Ba3SrPo4 (Pm-3m)

Ba3SrPo4 was derived from BaPo (Fm-3m) by replacing 25% of the Ba by Sr in an ordered pattern.

How was it computed?
HSE06: hybrid DFT (VASP), gave the structure
r2SCAN: meta-GGA DFT (VASP), relaxed for itself
PET-MAD-S 1.6: machine-learned potential, relaxed for itself

Computing times, on virtual CPUs of a shared AMD EPYC server
Method | k-points | One run
HSE06 (VASP) | 2×2×2 | 7.4 min on 6 CPUs
r2SCAN (VASP) | 4×4×4 | 4.5 min on 4 CPUs
HSE12s (VASP) | 2×2×2 | 3.2 min on 8 CPUs
PET-MAD-S 1.6 | n/a | under 1 s on 1 CPU
One run is the wall time to compute the 8-atom cell from scratch, at fixed geometry with those k-points, plus any analysis of its bands, orbitals and charges, which differs between methods. Semilocal runs correct the energies, forces and stresses of HSE06 (VASP) for a coarse k-mesh, and a single run's time leaves them out.

Spin-orbit coupling splits the 6p bands of Po by 2 eV or more, so the gaps, masses and densities of states of a method without it are rough. The HSE06 k-mesh is coarse, which can put its gap about 0.1 eV off.

Where are the atoms?
The crystal is cubic (Pm-3m). Its primitive cell in fractional coordinates:
a, b, c = 7.106, 7.106, 7.106 Å; α, β, γ = 90°, 90°, 90°
Sr 0 0 0
Ba 0 0.5 0.5
Ba 0.5 0 0.5
Ba 0.5 0.5 0
Po 0.5 0.5 0.5
Po 0.5 0 0
Po 0 0.5 0
Po 0 0 0.5

What is known of its stability?
At 0 K, PBEsol in the program VASP finds no imaginary vibration at the zone centre. Its HSE06 energy of mixing from BaPo and SrPo in the Fm-3m structure is +13 meV/atom.

What does the calculation predict?
Band gap (eV): HSE06 gives 2.12, r2SCAN gives 1.87
Formation energy (eV/atom): HSE06 gives −1.792, r2SCAN gives −1.845, PET-MAD-S 1.6 gives −1.856
Volume per atom (Å³): HSE06 gives 44.86, r2SCAN gives 45.17, PET-MAD-S 1.6 gives 44.30
Bulk modulus (GPa): HSE06 gives 28, r2SCAN gives 28, PET-MAD-S 1.6 gives 31

In HSE06 the gap is direct in this ordered cell; the valence edge is mainly Po p; the conduction edge is mainly Ba d and Sr d. PBEsol in the program VASP disagrees on the band gap, giving 1.32 eV.